Relaxed structures: GeSi8C

One point defect at a time was put into GeSi8C: C vacancy; Ge-on-Si antisite (site 3 of 8); Si-on-Ge antisite. The perfect cell has 60 atoms. Its lattice was held, and the atoms relaxed.

A neutral C vacancy in GeSi8C (Cm), 60-atom cell, relaxed in r2SCAN:
59
Lattice="-2.851 0 10.0696 0 -11.0911 0 9.6847 5.5456 0.0177" pbc="T T T"
Si 1.69 -9.241 0.836
Si 1.645 -5.546 0.828
Si 7.728 -5.546 0.833
Si 1.69 -1.85 0.836
Si 7.654 -1.818 0.812
Si 7.654 1.818 0.812
Si 5.394 -1.818 1.401
Si 5.394 1.818 1.401
Si 5.49 -5.546 1.466
C 1.415 -7.366 1.829
C 1.415 -3.726 1.829
C 1.412 0 1.85
Si -0.389 -7.387 2.521
Si -0.389 -3.704 2.521
Si -0.365 0 2.59
Si 4.946 -7.402 2.711
Si 4.946 -3.689 2.711
Si 4.889 0 2.742
Si 2.662 -7.357 3.284
Si 2.662 -3.734 3.284
Si 2.601 0 3.352
Si -0.893 -9.215 3.906
Si -0.937 -5.546 3.852
Si -0.893 -1.876 3.906
Si 6.509 -3.682 4.479
Si 6.48 0 4.464
Si 6.509 3.682 4.479
Ge 2.416 -1.912 4.737
Ge 2.416 1.912 4.737
Ge 2.423 -5.546 4.78
Si 0.351 -8.992 5.939
Si 0.278 -5.546 5.878
Si 6.344 -5.546 5.856
Si 0.351 -2.099 5.939
Si 6.257 -1.836 5.854
Si 6.257 1.836 5.854
Si 4.077 -5.546 6.496
Si 4.003 -1.844 6.498
Si 4.003 1.844 6.498
C 0.02 -7.261 6.869
C 0.02 -3.83 6.869
Si -1.8 -7.365 7.557
Si -1.8 -3.727 7.557
Si 0.681 0 7.623
Si -1.818 0 7.7
Si 3.294 0 7.713
Si 3.505 -7.382 7.779
Si 3.505 -3.709 7.779
Si 1.213 -7.369 8.368
Si 1.213 -3.722 8.368
Si -2.387 -9.201 8.906
Si -2.437 -5.546 8.876
Si -2.387 -1.89 8.906
Si 5.044 -3.678 9.538
Si 4.95 0 9.452
Si 5.044 3.678 9.538
Ge 0.927 -1.735 9.677
Ge 0.927 1.735 9.677
Ge 0.962 -5.546 9.869

A neutral C vacancy in GeSi8C (Cm), 60-atom cell, relaxed in PBEsol:
59
Lattice="-2.848 0 10.0351 0 -11.0497 0 9.6649 5.5249 0.0149" pbc="T T T"
Si 1.685 -9.213 0.85
Si 1.633 -5.525 0.838
Si 7.73 -5.525 0.825
Si 1.685 -1.836 0.85
Si 7.644 -1.8 0.816
Si 7.644 1.8 0.816
Si 5.384 -1.802 1.385
Si 5.384 1.802 1.385
Si 5.495 -5.525 1.452
C 1.414 -7.341 1.81
C 1.414 -3.708 1.81
C 1.407 0 1.835
Si -0.375 -7.362 2.509
Si -0.375 -3.688 2.509
Si -0.358 0 2.582
Si 4.932 -7.378 2.692
Si 4.932 -3.672 2.692
Si 4.863 0 2.74
Si 2.656 -7.328 3.26
Si 2.656 -3.722 3.26
Si 2.581 0 3.339
Si -0.928 -5.525 3.845
Si -0.887 -9.18 3.904
Si -0.887 -1.87 3.904
Si 6.469 0 4.439
Si 6.493 -3.664 4.454
Si 6.493 3.664 4.454
Ge 2.405 -1.909 4.722
Ge 2.405 1.909 4.722
Ge 2.413 -5.525 4.764
Si 6.344 -5.525 5.839
Si 6.251 -1.827 5.844
Si 6.251 1.827 5.844
Si 0.347 -8.96 5.936
Si 0.276 -5.525 5.873
Si 0.347 -2.089 5.936
Si 4.079 -5.525 6.467
Si 3.999 -1.82 6.48
Si 3.999 1.82 6.48
C 0.021 -7.233 6.847
C 0.021 -3.817 6.847
Si -1.783 -7.339 7.536
Si -1.783 -3.711 7.536
Si 0.655 0 7.542
Si 3.485 -7.358 7.747
Si 3.485 -3.692 7.747
Si -1.795 0 7.669
Si 3.227 0 7.702
Si 1.202 -7.354 8.346
Si 1.202 -3.696 8.346
Si -2.382 -9.167 8.882
Si -2.438 -5.525 8.85
Si -2.382 -1.883 8.882
Si 4.927 0 9.392
Si 5.029 -3.655 9.494
Si 5.029 3.655 9.494
Ge 0.915 -1.676 9.63
Ge 0.915 1.676 9.63
Ge 0.949 -5.525 9.841

A neutral Ge-on-Si antisite (site 3 of 8) in GeSi8C (Cm), 60-atom cell, relaxed in PBEsol:
60
Lattice="-2.848 0 10.0351 0 -11.0497 0 9.6649 5.5249 0.0149" pbc="T T T"
Si 1.658 -9.209 0.843
Si 1.658 -5.524 0.843
Si 7.676 -5.53 0.798
Si 1.652 -1.842 0.842
Ge 7.679 -1.842 0.811
Si 7.676 1.846 0.798
Si 5.435 -5.523 1.437
Si 5.435 1.84 1.437
Si 5.403 -1.842 1.45
C 1.415 -7.366 1.801
C 1.409 -3.683 1.801
C 1.409 0 1.801
Si -0.35 -7.366 2.533
Si -0.373 -3.683 2.501
Si -0.373 0 2.501
Si 4.891 -7.366 2.719
Si 4.88 -3.69 2.727
Si 4.88 0.007 2.727
Si 2.605 -7.366 3.291
Si 2.595 -3.686 3.295
Si 2.595 0.002 3.295
Si -0.934 -9.213 3.828
Si -0.934 -5.52 3.828
Si -0.934 -1.842 3.821
Si 6.47 -3.683 4.432
Si 6.47 -0.001 4.432
Si 6.473 3.683 4.431
Ge 2.36 -1.842 4.75
Ge 2.354 -5.528 4.751
Ge 2.354 1.845 4.751
Si 6.254 -5.525 5.816
Si 6.254 -1.842 5.817
Si 6.254 1.841 5.816
Si 0.235 -9.211 5.866
Si 0.235 -5.521 5.866
Si 0.241 -1.842 5.861
Si 4.011 -5.526 6.451
Si 4.012 -1.842 6.455
Si 4.011 1.843 6.451
C -0.015 -7.366 6.819
C -0.011 -3.678 6.819
C -0.011 -0.005 6.819
Si -1.796 -7.366 7.519
Si -1.793 -3.681 7.518
Si -1.793 -0.002 7.518
Si 3.459 -7.366 7.735
Si 3.46 -3.686 7.732
Si 3.46 0.003 7.732
Si 1.174 -7.366 8.31
Si 1.176 -3.682 8.312
Si 1.176 -0.001 8.312
Si -2.357 -9.21 8.835
Si -2.357 -5.523 8.835
Si -2.365 -1.842 8.837
Si 5.05 -3.708 9.431
Si 5.05 0.025 9.431
Si 5.042 3.683 9.445
Ge 0.932 -5.525 9.769
Ge 0.925 -1.842 9.768
Ge 0.932 1.842 9.769

A neutral Si-on-Ge antisite in GeSi8C (Cm), 60-atom cell, relaxed in r2SCAN:
60
Lattice="-2.851 0 10.0696 0 -11.0911 0 9.6847 5.5456 0.0177" pbc="T T T"
Si 1.676 -9.243 0.824
Si 1.676 -5.545 0.824
Si 7.681 -5.545 0.803
Si 1.699 -1.849 0.811
Si 7.675 -1.849 0.802
Si 7.681 1.848 0.803
Si 5.421 -1.849 1.419
Si 5.442 -5.546 1.454
Si 5.442 1.849 1.454
C 1.408 -7.394 1.818
C 1.415 -3.695 1.816
C 1.415 -0.002 1.816
Si -0.388 -7.394 2.514
Si -0.383 -3.695 2.509
Si -0.383 -0.002 2.509
Si 4.906 -7.394 2.733
Si 4.907 -3.691 2.723
Si 4.907 -0.006 2.723
Si 2.615 -7.394 3.312
Si 2.62 -3.697 3.31
Si 2.62 0 3.31
Si -0.948 -9.245 3.829
Si -0.948 -5.543 3.829
Si -0.95 -1.849 3.829
Si 6.478 -3.694 4.456
Si 6.478 -0.003 4.456
Si 6.476 3.697 4.465
Ge 2.381 -5.544 4.764
Ge 2.38 -1.849 4.763
Ge 2.381 1.847 4.764
Si 6.249 -5.54 5.834
Si 6.256 -1.849 5.834
Si 6.249 1.843 5.834
Si 0.251 -9.246 5.861
Si 0.251 -5.542 5.861
Si 0.25 -1.849 5.86
Si 4.011 -5.541 6.492
Si 4.016 -1.849 6.488
Si 4.011 1.844 6.492
C -0.012 -7.394 6.856
C -0.013 -3.693 6.857
C -0.013 -0.004 6.857
Si -1.81 -7.394 7.545
Si -1.813 -3.697 7.542
Si -1.813 0 7.542
Si 3.486 -7.394 7.768
Si 3.477 -3.691 7.774
Si 3.477 -0.006 7.774
Si 1.195 -7.394 8.347
Si 1.183 -3.673 8.363
Si 1.183 -0.024 8.363
Si -2.373 -9.243 8.863
Si -2.373 -5.545 8.863
Si -2.371 -1.849 8.86
Si 5.055 -3.696 9.498
Si 5.055 -0.001 9.498
Si 5.058 3.697 9.5
Ge 0.956 -5.542 9.799
Si 0.951 -1.849 9.796
Ge 0.956 1.845 9.799

A neutral Si-on-Ge antisite in GeSi8C (Cm), 60-atom cell, relaxed in PBEsol:
60
Lattice="-2.848 0 10.0351 0 -11.0497 0 9.6649 5.5249 0.0149" pbc="T T T"
Si 1.663 -9.208 0.844
Si 1.663 -5.525 0.844
Si 7.678 -5.524 0.8
Si 1.684 -1.842 0.833
Si 7.672 -1.842 0.8
Si 7.678 1.841 0.8
Si 5.436 -5.526 1.439
Si 5.415 -1.842 1.4
Si 5.436 1.842 1.439
C 1.405 -7.366 1.801
C 1.415 -3.681 1.797
C 1.415 -0.002 1.797
Si -0.376 -7.366 2.506
Si -0.368 -3.68 2.501
Si -0.368 -0.004 2.501
Si 4.885 -7.366 2.723
Si 4.884 -3.676 2.708
Si 4.884 -0.007 2.708
Si 2.598 -7.366 3.293
Si 2.602 -3.683 3.292
Si 2.602 -0.001 3.292
Si -0.935 -9.212 3.823
Si -0.935 -5.521 3.823
Si -0.939 -1.842 3.822
Si 6.467 -3.68 4.424
Si 6.467 -0.003 4.424
Si 6.466 3.683 4.436
Ge 2.358 -5.523 4.751
Ge 2.358 -1.842 4.751
Ge 2.358 1.84 4.751
Si 6.248 -5.519 5.815
Si 6.254 -1.842 5.815
Si 6.248 1.836 5.815
Si 0.238 -9.213 5.865
Si 0.238 -5.52 5.865
Si 0.235 -1.842 5.861
Si 4.006 -5.518 6.462
Si 4.012 -1.842 6.457
Si 4.006 1.835 6.462
C -0.011 -7.366 6.819
C -0.014 -3.678 6.823
C -0.014 -0.005 6.823
Si -1.794 -7.366 7.52
Si -1.798 -3.684 7.518
Si -1.798 0 7.518
Si 3.467 -7.366 7.741
Si 3.453 -3.676 7.748
Si 3.453 -0.008 7.748
Si 1.179 -7.366 8.312
Si 1.164 -3.656 8.328
Si 1.164 -0.027 8.328
Si -2.359 -9.208 8.839
Si -2.359 -5.525 8.839
Si -2.354 -1.842 8.836
Si 5.047 -3.682 9.45
Si 5.047 -0.001 9.45
Si 5.052 3.683 9.453
Ge 0.936 -5.52 9.769
Si 0.927 -1.842 9.767
Ge 0.936 1.836 9.769
